Relaxed structures: Zr4ZnPd17Ag2

A second Zn atom was put on Pd sites at different distances from the first, in Zn-doped Zr2Pd9Ag. All runs used one cell of 24 atoms, in which the atoms and the lattice relaxed.

Zr4ZnPd17Ag2 (I4mm), relaxed in r2SCAN:
{"group": "I4mm", "cell": {"a": 5.695, "c": 23.463}, "sites": [["Ag", "4b", 0, 0.5, 0.0004], ["Pd", "2a", 0, 0, 0.0008], ["Pd", "2a", 0, 0, 0.3318], ["Pd", "2a", 0, 0, 0.5014], ["Pd", "2a", 0, 0, 0.6675], ["Pd", "2a", 0, 0, 0.8304], ["Pd", "8c", 0.247, 0.247, 0.0867], ["Pd", "8c", 0.2475, 0.2475, 0.2478], ["Pd", "8c", 0.2498, 0.2498, 0.9151], ["Zn", "2a", 0, 0, 0.166], ["Zr", "4b", 0, 0.5, 0.1639], ["Zr", "4b", 0, 0.5, 0.3376]]}

Zr4ZnPd17Ag2 (I4mm), relaxed in PBEsol:
{"group": "I4mm", "cell": {"a": 5.643, "c": 23.315}, "sites": [["Ag", "4b", 0, 0.5, 0.0004], ["Pd", "2a", 0, 0, 0.0007], ["Pd", "2a", 0, 0, 0.332], ["Pd", "2a", 0, 0, 0.5014], ["Pd", "2a", 0, 0, 0.6673], ["Pd", "2a", 0, 0, 0.8309], ["Pd", "8c", 0.2473, 0.2473, 0.0862], ["Pd", "8c", 0.2479, 0.2479, 0.248], ["Pd", "8c", 0.2499, 0.2499, 0.9155], ["Zn", "2a", 0, 0, 0.1659], ["Zr", "4b", 0, 0.5, 0.1639], ["Zr", "4b", 0, 0.5, 0.3373]]}

Zr2ZnPd8Ag (Cm), close pair, relaxed in r2SCAN:
{"group": "Cm", "cell": {"a": 7.968, "b": 8.088, "c": 12.402, "beta": 108.09}, "sites": [["Ag", "4b", 0.2472, 0.2539, 0.001], ["Pd", "2a", 0.0001, 0, 0.4942], ["Pd", "2a", 0.0006, 0, 0.0046], ["Pd", "2a", 0.0044, 0.5, 0.495], ["Pd", "2a", 0.1637, 0.5, 0.8307], ["Pd", "2a", 0.1652, 0, 0.8318], ["Pd", "2a", 0.1802, 0, 0.3296], ["Pd", "2a", 0.3325, 0, 0.6621], ["Pd", "2a", 0.3341, 0.5, 0.6637], ["Pd", "2a", 0.3348, 0.5, 0.1749], ["Pd", "2a", 0.4951, 0, 0.0042], ["Pd", "4b", 0.0817, 0.2601, 0.1738], ["Pd", "4b", 0.2523, 0.2502, 0.4966], ["Pd", "4b", 0.4148, 0.2499, 0.8313], ["Zn", "2a", 0.1676, 0.5, 0.3371], ["Zn", "2a", 0.3119, 0, 0.1481], ["Zr", "4b", 0.0902, 0.2504, 0.6774], ["Zr", "4b", 0.4187, 0.2557, 0.3319]]}

Zr2ZnPd8Ag (Cm), close pair, relaxed in PBEsol:
{"group": "Cm", "cell": {"a": 7.908, "b": 8.013, "c": 12.316, "beta": 108.12}, "sites": [["Ag", "4b", 0.2474, 0.2531, 0.0008], ["Pd", "2a", 0.0001, 0, 0.4947], ["Pd", "2a", 0.0039, 0.5, 0.4953], ["Pd", "2a", 0.1641, 0.5, 0.8312], ["Pd", "2a", 0.1656, 0, 0.8323], ["Pd", "2a", 0.1786, 0, 0.33], ["Pd", "2a", 0.3328, 0, 0.6629], ["Pd", "2a", 0.3342, 0.5, 0.6643], ["Pd", "2a", 0.3344, 0.5, 0.1739], ["Pd", "2a", 0.4964, 0, 0.0037], ["Pd", "2a", 0.4997, 0.5, 0.0042], ["Pd", "4b", 0.0819, 0.2593, 0.1729], ["Pd", "4b", 0.2521, 0.2502, 0.4969], ["Pd", "4b", 0.4152, 0.25, 0.8318], ["Zn", "2a", 0.1677, 0.5, 0.3368], ["Zn", "2a", 0.313, 0, 0.1486], ["Zr", "4b", 0.0899, 0.2504, 0.6768], ["Zr", "4b", 0.4185, 0.2553, 0.3318]]}

Zr2ZnPd8Ag (I4mm), middle pair, relaxed in r2SCAN:
{"group": "I4mm", "cell": {"a": 5.714, "c": 23.2}, "sites": [["Ag", "4b", 0, 0.5, 0.0005], ["Pd", "2a", 0, 0, 0.3329], ["Pd", "2a", 0, 0, 0.5018], ["Pd", "2a", 0, 0, 0.666], ["Pd", "2a", 0, 0, 0.8316], ["Pd", "8c", 0.2454, 0.2454, 0.0848], ["Pd", "8c", 0.2479, 0.2479, 0.2479], ["Pd", "8c", 0.2491, 0.2491, 0.9169], ["Zn", "2a", 0, 0, 0.1665], ["Zn", "2a", 0, 0, 0.9986], ["Zr", "4b", 0, 0.5, 0.1633], ["Zr", "4b", 0, 0.5, 0.3381]]}

Zr2ZnPd8Ag (I4mm), middle pair, relaxed in PBEsol:
{"group": "I4mm", "cell": {"a": 5.663, "c": 23.069}, "sites": [["Ag", "4b", 0, 0.5, 0.0004], ["Pd", "2a", 0, 0, 0.333], ["Pd", "2a", 0, 0, 0.5017], ["Pd", "2a", 0, 0, 0.666], ["Pd", "2a", 0, 0, 0.832], ["Pd", "8c", 0.246, 0.246, 0.0846], ["Pd", "8c", 0.2482, 0.2482, 0.2481], ["Pd", "8c", 0.2494, 0.2494, 0.917], ["Zn", "2a", 0, 0, 0.1663], ["Zn", "2a", 0, 0, 0.9988], ["Zr", "4b", 0, 0.5, 0.1634], ["Zr", "4b", 0, 0.5, 0.3379]]}

Zr2ZnPd8Ag (I4mm), far pair, relaxed in r2SCAN:
{"group": "I4mm", "cell": {"a": 5.716, "c": 23.188}, "sites": [["Ag", "4b", 0, 0.5, 0.0005], ["Pd", "2a", 0, 0, 0.0007], ["Pd", "2a", 0, 0, 0.3327], ["Pd", "2a", 0, 0, 0.6668], ["Pd", "2a", 0, 0, 0.8317], ["Pd", "8c", 0.2476, 0.2476, 0.2479], ["Pd", "8c", 0.2483, 0.2483, 0.0848], ["Pd", "8c", 0.2493, 0.2493, 0.4169], ["Zn", "2a", 0, 0, 0.1658], ["Zn", "2a", 0, 0, 0.4996], ["Zr", "4b", 0, 0.5, 0.1634], ["Zr", "4b", 0, 0.5, 0.3382]]}

Zr2ZnPd8Ag (I4mm), far pair, relaxed in PBEsol:
{"group": "I4mm", "cell": {"a": 5.666, "c": 23.049}, "sites": [["Ag", "4b", 0, 0.5, 0.0004], ["Pd", "2a", 0, 0, 0.0006], ["Pd", "2a", 0, 0, 0.3329], ["Pd", "2a", 0, 0, 0.6666], ["Pd", "2a", 0, 0, 0.8319], ["Pd", "8c", 0.2479, 0.2479, 0.2481], ["Pd", "8c", 0.2483, 0.2483, 0.0846], ["Pd", "8c", 0.2495, 0.2495, 0.417], ["Zn", "2a", 0, 0, 0.1658], ["Zn", "2a", 0, 0, 0.4998], ["Zr", "4b", 0, 0.5, 0.1635], ["Zr", "4b", 0, 0.5, 0.3379]]}
